Relaxed structures: TiTaW6

In TiTaW6, one Ta atom in 4 was replaced by V, Pb or Bi. All runs used one cell of 32 atoms, in which the atoms and the lattice relaxed.

TiTaW6 (P4/mmm), relaxed in r2SCAN+SOC:
{"group": "P4/mmm", "cell": {"a": 4.494, "c": 6.356}, "sites": [["Ta", "1d", 0.5, 0.5, 0.5], ["Ti", "1a", 0, 0, 0], ["W", "1b", 0, 0, 0.5], ["W", "1c", 0.5, 0.5, 0], ["W", "4i", 0, 0.5, 0.2486]]}

TiTaW6 (P4/mmm), relaxed in HISS:
{"group": "P4/mmm", "cell": {"a": 4.476, "c": 6.336}, "sites": [["Ta", "1d", 0.5, 0.5, 0.5], ["Ti", "1a", 0, 0, 0], ["W", "1b", 0, 0, 0.5], ["W", "1c", 0.5, 0.5, 0], ["W", "4i", 0, 0.5, 0.2486]]}

V substituting for Ta in TiTaW6 (P4/mmm), 1 in 4, relaxed in r2SCAN:
{"group": "I4/mmm", "cell": {"a": 8.959, "c": 12.675}, "sites": [["Ta", "2a", 0, 0, 0], ["Ta", "4c", 0, 0.5, 0], ["Ti", "8f", 0.25, 0.25, 0.25], ["V", "2b", 0, 0, 0.5], ["W", "4d", 0, 0.5, 0.25], ["W", "4e", 0, 0, 0.2508], ["W", "8h", 0.2491, 0.2491, 0.5], ["W", "16n", 0, 0.2469, 0.3759], ["W", "16n", 0, 0.2505, 0.126]]}

V substituting for Ta in TiTaW6 (P4/mmm), 1 in 4, relaxed in PBEsol:
{"group": "I4/mmm", "cell": {"a": 8.912, "c": 12.608}, "sites": [["Ta", "2a", 0, 0, 0], ["Ta", "4c", 0, 0.5, 0], ["Ti", "8f", 0.25, 0.25, 0.25], ["V", "2b", 0, 0, 0.5], ["W", "4d", 0, 0.5, 0.25], ["W", "4e", 0, 0, 0.2509], ["W", "8h", 0.2491, 0.2491, 0.5], ["W", "16n", 0, 0.247, 0.3757], ["W", "16n", 0, 0.2505, 0.1261]]}

V substituting for Ta in TiTaW6 (P4/mmm), 1 in 4, relaxed in HISS:
{"group": "I4/mmm", "cell": {"a": 8.922, "c": 12.644}, "sites": [["Ta", "2a", 0, 0, 0], ["Ta", "4c", 0, 0.5, 0], ["Ti", "8f", 0.25, 0.25, 0.25], ["V", "2b", 0, 0, 0.5], ["W", "4d", 0, 0.5, 0.25], ["W", "4e", 0, 0, 0.2504], ["W", "8h", 0.2494, 0.2494, 0.5], ["W", "16n", 0, 0.2461, 0.3762], ["W", "16n", 0, 0.2508, 0.1261]]}

V substituting for Ta in TiTaW6 (P4/mmm), 1 in 4, relaxed in HSE06:
{"group": "I4/mmm", "cell": {"a": 8.94, "c": 12.656}, "sites": [["Ta", "2a", 0, 0, 0], ["Ta", "4c", 0, 0.5, 0], ["Ti", "8f", 0.25, 0.25, 0.25], ["V", "2b", 0, 0, 0.5], ["W", "4d", 0, 0.5, 0.25], ["W", "4e", 0, 0, 0.2506], ["W", "8h", 0.2492, 0.2492, 0.5], ["W", "16n", 0, 0.2465, 0.3761], ["W", "16n", 0, 0.2506, 0.1261]]}

Pb substituting for Ta in TiTaW6 (P4/mmm), 1 in 4, relaxed in r2SCAN:
{"group": "I4/mmm", "cell": {"a": 9.022, "c": 12.742}, "sites": [["Pb", "2a", 0, 0, 0], ["Ta", "2b", 0, 0, 0.5], ["Ta", "4c", 0, 0.5, 0], ["Ti", "8f", 0.25, 0.25, 0.25], ["W", "4d", 0, 0.5, 0.25], ["W", "4e", 0, 0, 0.2503], ["W", "8h", 0.25, 0.25, 0], ["W", "16n", 0, 0.2496, 0.3746], ["W", "16n", 0, 0.255, 0.1282]]}

Pb substituting for Ta in TiTaW6 (P4/mmm), 1 in 4, relaxed in PBEsol:
{"group": "I4/mmm", "cell": {"a": 8.974, "c": 12.676}, "sites": [["Pb", "2a", 0, 0, 0], ["Ta", "2b", 0, 0, 0.5], ["Ta", "4c", 0, 0.5, 0], ["Ti", "8f", 0.25, 0.25, 0.25], ["W", "4d", 0, 0.5, 0.25], ["W", "4e", 0, 0, 0.2504], ["W", "8h", 0.2499, 0.2499, 0.5], ["W", "16n", 0, 0.2495, 0.3745], ["W", "16n", 0, 0.2552, 0.1286]]}

Pb substituting for Ta in TiTaW6 (P4/mmm), 1 in 4, relaxed in HISS:
{"group": "I4/mmm", "cell": {"a": 8.985, "c": 12.71}, "sites": [["Pb", "2b", 0, 0, 0.5], ["Ta", "2a", 0, 0, 0], ["Ta", "4c", 0, 0.5, 0], ["Ti", "8f", 0.25, 0.25, 0.25], ["W", "4d", 0, 0.5, 0.25], ["W", "4e", 0, 0, 0.2498], ["W", "8h", 0.2495, 0.2495, 0.5], ["W", "16n", 0, 0.2499, 0.1255], ["W", "16n", 0, 0.2535, 0.3725]]}

Pb substituting for Ta in TiTaW6 (P4/mmm), 1 in 4, relaxed in HSE06:
{"group": "I4/mmm", "cell": {"a": 9.006, "c": 12.722}, "sites": [["Pb", "2a", 0, 0, 0], ["Ta", "2b", 0, 0, 0.5], ["Ta", "4c", 0, 0.5, 0], ["Ti", "8f", 0.25, 0.25, 0.25], ["W", "4d", 0, 0.5, 0.25], ["W", "4e", 0, 0, 0.2503], ["W", "8h", 0.2497, 0.2497, 0], ["W", "16n", 0, 0.2498, 0.3745], ["W", "16n", 0, 0.2543, 0.128]]}

Bi substituting for Ta in TiTaW6 (P4/mmm), 1 in 4, relaxed in r2SCAN:
{"group": "I4/mmm", "cell": {"a": 9.029, "c": 12.743}, "sites": [["Bi", "2a", 0, 0, 0], ["Ta", "2b", 0, 0, 0.5], ["Ta", "4c", 0, 0.5, 0], ["Ti", "8f", 0.25, 0.25, 0.25], ["W", "4d", 0, 0.5, 0.25], ["W", "4e", 0, 0, 0.2508], ["W", "8h", 0.2494, 0.2494, 0.5], ["W", "16n", 0, 0.2493, 0.3748], ["W", "16n", 0, 0.2556, 0.1286]]}

Bi substituting for Ta in TiTaW6 (P4/mmm), 1 in 4, relaxed in PBEsol:
{"group": "I4/mmm", "cell": {"a": 8.98, "c": 12.677}, "sites": [["Bi", "2b", 0, 0, 0.5], ["Ta", "2a", 0, 0, 0], ["Ta", "4c", 0, 0.5, 0], ["Ti", "8f", 0.25, 0.25, 0.25], ["W", "4d", 0, 0.5, 0.25], ["W", "4e", 0, 0, 0.2491], ["W", "8h", 0.2492, 0.2492, 0], ["W", "16n", 0, 0.2493, 0.1254], ["W", "16n", 0, 0.2559, 0.371]]}

Bi substituting for Ta in TiTaW6 (P4/mmm), 1 in 4, relaxed in r2SCAN+SOC:
{"group": "I4/mmm", "cell": {"a": 9.029, "c": 12.75}, "sites": [["Bi", "2a", 0, 0, 0], ["Ta", "2b", 0, 0, 0.5], ["Ta", "4c", 0, 0.5, 0], ["Ti", "8f", 0.25, 0.25, 0.25], ["W", "4d", 0, 0.5, 0.25], ["W", "4e", 0, 0, 0.2511], ["W", "8h", 0.249, 0.249, 0.5], ["W", "16n", 0, 0.2493, 0.3747], ["W", "16n", 0, 0.2553, 0.1285]]}

Bi substituting for Ta in TiTaW6 (P4/mmm), 1 in 4, relaxed in HISS:
{"group": "I4/mmm", "cell": {"a": 8.99, "c": 12.702}, "sites": [["Bi", "2a", 0, 0, 0], ["Ta", "2b", 0, 0, 0.5], ["Ta", "4c", 0, 0.5, 0], ["Ti", "8f", 0.25, 0.25, 0.25], ["W", "4d", 0, 0.5, 0.25], ["W", "4e", 0, 0, 0.2505], ["W", "8h", 0.2499, 0.2499, 0], ["W", "16n", 0, 0.2496, 0.3746], ["W", "16n", 0, 0.2544, 0.128]]}

Bi substituting for Ta in TiTaW6 (P4/mmm), 1 in 4, relaxed in HSE06:
{"group": "I4/mmm", "cell": {"a": 9.012, "c": 12.722}, "sites": [["Bi", "2a", 0, 0, 0], ["Ta", "2b", 0, 0, 0.5], ["Ta", "4c", 0, 0.5, 0], ["Ti", "8f", 0.25, 0.25, 0.25], ["W", "4d", 0, 0.5, 0.25], ["W", "4e", 0, 0, 0.2507], ["W", "8h", 0.2498, 0.2498, 0.5], ["W", "16n", 0, 0.2494, 0.3747], ["W", "16n", 0, 0.255, 0.1284]]}
